Relaxed structures: LaIr3

A uniaxial stress strained LaIr3 along [1-100]. Positive strain is tensile. The atoms and the rest of the lattice relaxed, so that the only stress is the imposed one.

LaIr3 (R-3m), +1% uniaxial strain along [1-100], relaxed in r2SCAN (VASP) (doubtful: the cells may differ in a second way, such as a distortion that only some of them made, so their differences needn't come from the stated change):
{"group": "C2/m", "cell": {"a": 9.432, "b": 5.349, "c": 9.354, "beta": 108.75}, "sites": [["Ir", "2d", 0, 0.5, 0.5], ["Ir", "4i", 0.0734, 0.5, 0.2334], ["Ir", "4i", 0.178, 0.5, 0.0057], ["Ir", "8j", 0.1685, 0.2526, 0.7561], ["La", "2a", 0, 0, 0], ["La", "4i", 0.139, 0, 0.4182]]}

LaIr3 (R-3m), +1% uniaxial strain along [1-100], relaxed in PBEsol (VASP) (doubtful: the cells may differ in a second way, such as a distortion that only some of them made, so their differences needn't come from the stated change):
{"group": "C2/m", "cell": {"a": 9.354, "b": 5.305, "c": 9.277, "beta": 108.67}, "sites": [["Ir", "2d", 0, 0.5, 0.5], ["Ir", "4i", 0.0735, 0.5, 0.2332], ["Ir", "4i", 0.1788, 0.5, 0.0043], ["Ir", "8j", 0.1689, 0.2517, 0.7548], ["La", "2a", 0, 0, 0], ["La", "4i", 0.1393, 0, 0.4195]]}

LaIr3 (R-3m), +2% uniaxial strain along [1-100], relaxed in r2SCAN (VASP) (doubtful: the cells may differ in a second way, such as a distortion that only some of them made, so their differences needn't come from the stated change):
{"group": "C2/m", "cell": {"a": 9.526, "b": 5.327, "c": 9.336, "beta": 108.74}, "sites": [["Ir", "2d", 0, 0.5, 0.5], ["Ir", "4i", 0.0726, 0.5, 0.2326], ["Ir", "4i", 0.1784, 0.5, 0.006], ["Ir", "8j", 0.1675, 0.2518, 0.7556], ["La", "2a", 0, 0, 0], ["La", "4i", 0.1394, 0, 0.4182]]}

LaIr3 (R-3m), +2% uniaxial strain along [1-100], relaxed in PBEsol (VASP) (doubtful: the cells may differ in a second way, such as a distortion that only some of them made, so their differences needn't come from the stated change):
{"group": "C2/m", "cell": {"a": 9.447, "b": 5.283, "c": 9.258, "beta": 108.67}, "sites": [["Ir", "2d", 0, 0.5, 0.5], ["Ir", "4i", 0.0727, 0.5, 0.2324], ["Ir", "4i", 0.1792, 0.5, 0.0045], ["Ir", "8j", 0.1681, 0.2511, 0.7543], ["La", "2a", 0, 0, 0], ["La", "4i", 0.1396, 0, 0.4194]]}

LaIr3 (R-3m), +3% uniaxial strain along [1-100], relaxed in r2SCAN (VASP) (doubtful: the cells may differ in a second way, such as a distortion that only some of them made, so their differences needn't come from the stated change):
{"group": "C2/m", "cell": {"a": 9.62, "b": 5.306, "c": 9.317, "beta": 108.73}, "sites": [["Ir", "2d", 0, 0.5, 0.5], ["Ir", "4i", 0.0718, 0.5, 0.2318], ["Ir", "4i", 0.1787, 0.5, 0.0063], ["Ir", "8j", 0.1665, 0.2511, 0.7552], ["La", "2a", 0, 0, 0], ["La", "4i", 0.1397, 0, 0.4181]]}

LaIr3 (R-3m), +3% uniaxial strain along [1-100], relaxed in PBEsol (VASP) (doubtful: the cells may differ in a second way, such as a distortion that only some of them made, so their differences needn't come from the stated change):
{"group": "C2/m", "cell": {"a": 9.54, "b": 5.263, "c": 9.239, "beta": 108.67}, "sites": [["Ir", "2d", 0, 0.5, 0.5], ["Ir", "4i", 0.0719, 0.5, 0.2315], ["Ir", "4i", 0.1795, 0.5, 0.0049], ["Ir", "8j", 0.1672, 0.2505, 0.7538], ["La", "2a", 0, 0, 0], ["La", "4i", 0.1399, 0, 0.4192]]}

LaIr3 (R-3m), +3% uniaxial strain along [1-100], other dimensions held, relaxed in r2SCAN (VASP) (doubtful: the cells may differ in a second way, such as a distortion that only some of them made, so their differences needn't come from the stated change):
{"group": "C2/m", "cell": {"a": 9.619, "b": 5.392, "c": 9.426, "beta": 109.89}, "sites": [["Ir", "2d", 0, 0.5, 0.5], ["Ir", "4i", 0.0744, 0.5, 0.235], ["Ir", "4i", 0.1748, 0.5, 0.0072], ["Ir", "8j", 0.167, 0.2539, 0.7582], ["La", "2a", 0, 0, 0], ["La", "4i", 0.1395, 0, 0.4178]]}

LaIr3 (R-3m), +3% uniaxial strain along [1-100], other dimensions held, relaxed in PBEsol (VASP) (doubtful: the cells may differ in a second way, such as a distortion that only some of them made, so their differences needn't come from the stated change):
{"group": "C2/m", "cell": {"a": 9.539, "b": 5.347, "c": 9.353, "beta": 109.87}, "sites": [["Ir", "2d", 0, 0.5, 0.5], ["Ir", "4i", 0.0748, 0.5, 0.2347], ["Ir", "4i", 0.176, 0.5, 0.0056], ["Ir", "8j", 0.1674, 0.2532, 0.7569], ["La", "2a", 0, 0, 0], ["La", "4i", 0.14, 0, 0.4189]]}
